Relaxed structures: Pb7S5SeTe

One point defect at a time was put into Pb7S5SeTe: Te-on-Pb antisite (site 7 of 7); Se interstitial. The perfect cell has 28 atoms. Its lattice was held, and the atoms relaxed.

A neutral Te-on-Pb antisite (site 7 of 7) in Pb7S5SeTe (Imm2), 28-atom cell, spin-polarized, relaxed in r2SCAN:
28
Lattice="4.2935 -6.1117 0 4.2935 6.1117 0 -2.1467 3.0558 15.1368" pbc="T T T"
S 4.51 -3.056 0.058
Pb 0 0 0.135
Pb 4.293 0 0.127
S 4.077 3.056 0.058
Te 2.147 3.056 1.622
Pb 2.147 -3.056 2.066
S 2.138 -0.266 2.312
S 6.449 0.266 2.312
Pb 0 0 4.146
Pb 4.293 0 4.145
Se 4.332 -3.055 4.188
Se 4.255 3.055 4.188
Pb 2.147 -3.056 6.234
Pb 2.147 3.056 6.272
S 2.158 0.005 6.522
S 6.429 -0.005 6.522
Pb 4.293 0 8.367
Pb 0 0 8.453
Te 4.301 3.048 8.789
Te -0.007 3.064 8.789
S 2.042 -0.001 11.004
S 2.252 6.112 11.004
Pb 2.147 -3.056 11.098
Pb 2.147 3.056 11.092
Pb 0 0 12.842
Pb 4.293 0 12.822
S 4.289 3.049 13.236
S 0.005 3.062 13.236

A neutral Te-on-Pb antisite (site 7 of 7) in Pb7S5SeTe (Imm2), 28-atom cell, spin-polarized, relaxed in PBEsol:
28
Lattice="4.2441 -6.0365 0 4.2441 6.0365 0 -2.122 3.0182 14.8682" pbc="T T T"
S 4.458 -3.021 0.074
S 4.03 3.021 0.074
Pb 0 0 0.168
Pb 4.244 0 0.167
Te 2.122 3.018 1.824
Pb 2.122 -3.018 1.943
S 2.109 -0.22 2.212
S 6.379 0.22 2.212
Se 4.343 -3.017 4.008
Se 4.146 3.017 4.008
Pb 0 0 4.135
Pb 4.244 0 4.136
Pb 2.122 -3.018 6.153
Pb 2.122 3.018 6.188
S 2.137 -0.005 6.38
S 6.351 0.005 6.38
Pb 4.244 0 8.303
Pb 0 0 8.395
Te -0.027 3.023 8.56
Te 4.271 3.013 8.56
S 2.033 0.002 10.744
S 2.211 6.034 10.744
Pb 2.122 -3.018 10.933
Pb 2.122 3.018 10.918
Pb 0 0 12.645
Pb 4.244 0 12.668
S 0.013 3.016 12.943
S 4.231 3.02 12.943
